Crystal record: Sc2GaAlN4 (I-4)

The starting structure is that of InAlN2 (I-42d), with In replaced by Sc and half of the Al replaced by Ga in one ordered arrangement.

Method
The geometry is from PBEsol (VASP, 520 eV cutoff) under symmetry constraints. Values from the machine-learned potential PET-OMat-S follow a separate relaxation.

Computing times, on virtual CPUs of a shared server
Method | k-points | One run
PBEsol (VASP) | 8×8×8 | not given
r2SCAN (GPAW) | 8×8×8 | 17 min on 8 CPUs
HSE03 (VASP) | 5×5×5 | not given
PET-OMat-S | n/a | under 1 s on 1 CPU
One run is the wall time to compute the 8-atom cell from scratch, at fixed geometry with those k-points, plus any analysis of its bands, orbitals and charges, which differs between methods.

Structure
The crystal is tetragonal (I-4). Its primitive cell in POSCAR format:
Sc2GaAlN4
1.0
-2.3412 -2.3412 -4.5662
2.3412 2.3412 -4.5662
2.3412 -2.3412 4.5662
N Al Sc Ga
4 1 2 1
Direct
0.3513 0.3835 0.4792
0.9043 0.8721 0.5208
0.6165 0.0957 0.9678
0.1279 0.6487 0.0322
0.25 0.75 0.5
0.75 0.25 0.5
0.5 0.5 0
0 0 0

Sc has 4 N at 2.08 to 2.09 Å; Al has 4 N at 1.91 Å; Ga has 4 N at 1.97 Å.

Stability
At 0 K, PBEsol finds no imaginary vibration at the zone centre.

Properties
Property | Method and value
Formation energy (eV/atom) | PBEsol gives −1.322, PET-OMat-S gives −1.260
Bulk modulus (GPa) | PET-OMat-S gives 155